Hexagonal Pt5Rh from first principles

Pt5Rh was built from Pt5Cu (P-62m) by replacing Cu by Rh.

Method
We optimised the atoms and lattice with plane-wave PBEsol in our DFT code, keeping the symmetry. For comparison we relaxed it with the hybrid HSE06 (our DFT code).

Computing times, on virtual CPUs of a shared Intel Xeon server
Method | k-points | One run
PBEsol (our DFT code) | 9×9×8 | 91 s on 1 CPU
r2SCAN (our DFT code) | 9×9×8 | 2.2 min on 1 CPU
SCAN+rVV10 (VASP) | 9×9×8 | not given
HSE06 (our DFT code) | 7×7×7 | 3.3 min on 4 CPUs
One run is the wall time to compute the 6-atom cell from scratch, at fixed geometry with those k-points, plus any analysis of its bands, orbitals and charges, which differs between methods.

The plasma energy is the unscreened one, from the bands' slopes on the Fermi surface, which was sampled on a fine grid of its own, and not on the k-mesh. It is not the plasmon's energy, which is shifted by transitions between bands. Among metals that have been measured, Drude fits to optical data mostly come within 10% of such values for simple and noble metals. They are up to about 40% lower for transition metals and their compounds, and lower still for strongly correlated ones. The mean over directions is a root mean square. Spin-orbit coupling can matter with Pt: in tests on metals with 5d elements, it lowered the plasma energy by 5% typically and 17% at most. The product ρλ of resistivity and mean free path follows from the Fermi surface alone, which was sampled on a fine grid of its own, and not on the k-mesh. It assumes one mean free path λ for all electrons, and gives neither ρ nor λ by itself. The smaller it is, the less resistivity a thin film's or wire's surfaces add. As a guide to real films it is rough: among metals that have been measured, fits to resistivity against thickness match it for some, and are larger for most, at times tenfold. The mean over directions is a harmonic one. Spin-orbit coupling can matter with Pt: in tests on W and Pt, it raised ρλ by 10 to 25%. HSE06 tends to make a metal's bands too wide and its moments too large, so a GGA is often nearer to measurement.

Properties
Method | Formation energy (eV/atom) | Volume per atom (Å³) | Drude plasma energy (mean over directions), in eV | Resistivity times mean free path, ρλ (mean over directions), in 10⁻¹⁶ Ω m²
PBEsol | 0.066 | 14.87 | 6.58 | 4.68
HSE06 | 0.052 | 14.99 | n/a | n/a

It has no band gap in PBEsol, and the states at the Fermi level are mainly Pt d and Rh d. It has none in HSE06 either.

Stability
At 0 K, PBEsol finds an imaginary vibration in a supercell of 162 atoms, which may only come from too few k-points, though PBEsol in the program VASP finds no imaginary vibration at the zone centre. In PBEsol it is unstable against its elements.

Structure
{"space_group": "P-62m (No. 189)", "abc_angstrom": [4.718, 4.718, 4.63], "angles": [90, 90, 120], "sites": [["Rh", "1a", 0, 0, 0], ["Pt", "2c", 0.3333, 0.6667, 0], ["Pt", "3g", 0, 0.3311, 0.5]]}